Tetragonal PbTi2SnS6 from first principles

This crystal was built from PbTi2SnO6 (P4/mmm; itself made from PbTiO3 by substitution) by replacing O by S.

Method
Structure relaxed by PBE in the program VASP. Relaxed separately: the machine-learned potential SevenNet-l3i5.

Computing times, on virtual CPUs of a shared server
Method | k-points | One run
PBE (VASP) | 7×7×3 | 2.1 min on 2 CPUs
SevenNet-l3i5 | n/a | under 1 s on 1 CPU
One run is the wall time to compute the 10-atom cell from scratch, at fixed geometry with those k-points, plus any analysis of its bands, orbitals and charges, which differs between methods.

A machine-learned potential finds that this structure, once disturbed, distorts and gains at least 172 meV per atom. The density of states is a broadened average over interpolated bands, and can be 20% or more from the value at the Fermi level itself. In a related crystal, the density of states at E_F still moved on a denser k-mesh. The formation energy's elemental references include the S8 molecule.

Structure
{"space_group": "P4/mmm (No. 123)", "abc_angstrom": [4.76, 4.76, 9.517], "angles": [90, 90, 90], "sites": [["S", "4i", 0, 0.5, 0.2466], ["S", "1c", 0.5, 0.5, 0], ["S", "1d", 0.5, 0.5, 0.5], ["Ti", "2h", 0.5, 0.5, 0.249], ["Sn", "1a", 0, 0, 0], ["Pb", "1b", 0, 0, 0.5]]}

Properties
Formation energy (eV/atom): PBE gives −0.708, SevenNet-l3i5 gives −0.752
Volume per atom (Å³): PBE gives 21.56, SevenNet-l3i5 gives 21.70
Density of states at E_F (states/eV per atom): PBE gives 0.26

It has no band gap in PBE, and the states at the Fermi level are mainly S p and Ti d.

Stability
At 0 K, SevenNet-l3i5 finds it unstable, with imaginary vibration at the zone centre (down to 139i cm⁻¹).